Hf6Mn16Si7 (Fm-3m)

The starting structure is that of Zr6Ni16Si7 (Fm-3m), with Ni replaced by Mn, and Zr replaced by Hf.

Method
VASP relaxed the atoms and the lattice in PBE, with PBE PAW potentials (Si, Mn_pv, Hf_pv), a 520 eV cutoff, Gaussian smearing of 0.1 eV and 4×4×4 k-points along the computed cell's own vectors. The spins are collinear and spin–orbit coupling is left out, so no moment has an orbital part. An atom's moment is the part within a sphere round it, so the atoms' moments needn't add up to the cell's. In a test, such moments on V to Ni lay typically 0.2 to 0.4 μB from measured ordered moments.

Computing times, on virtual CPUs of a shared server
Method | k-points | Work | Runs | Total CPU time
PBE (VASP) | 4×4×4 | 1 cell of 29 atoms, relaxed | 3 | 2.5 h
A total includes any relaxation, mostly from another method's geometry, and further runs for band edges, spin states, other properties or references, whose cells and meshes can differ.

The PBE formation energy is against the pure elements, each relaxed by the same method, and has no fitted corrections. In a test on known compounds, such values lay typically 0.05 eV per atom from measured enthalpies, and over 0.18 in one case of ten. It doesn't show whether the crystal is stable against other compounds.

Results
Property | Method and value
Net spin moment of the 29-atom cell | PBE gives 19.08 μB
Formation energy | PBE gives −0.459 eV/atom
Volume | PBE gives 13.38 Å³ per atom

In PBE the state given has parallel spins, and no gap or one of under 0.1 eV. Its spins started with sizes of 4 μB on Mn. The crystal was relaxed from a start with parallel spins. No other order was tried, so the true one is left open. The relaxation kept the symmetry of the atoms and their starting spins. Any distortions of under 0.02 Å were then averaged out.

Structure
The crystal is cubic, Fm-3m (No. 225), with a = 11.577 Å. These and the sites are of the conventional cell, and the computed one has 29 atoms.

Element | Site | Position | Spin moment in PBE (μB)
Si | 24d | 0, 1/4, 1/4 | −0.04
Si | 4a | 0, 0, 0 | −0.04
Mn | 32f | 0.1753, 0.1753, 0.3247 | 0.67
Mn | 32f | 0.1213, 0.1213, 0.1213 | 1.79
Hf | 24e | 0, 0, 0.3000 | −0.11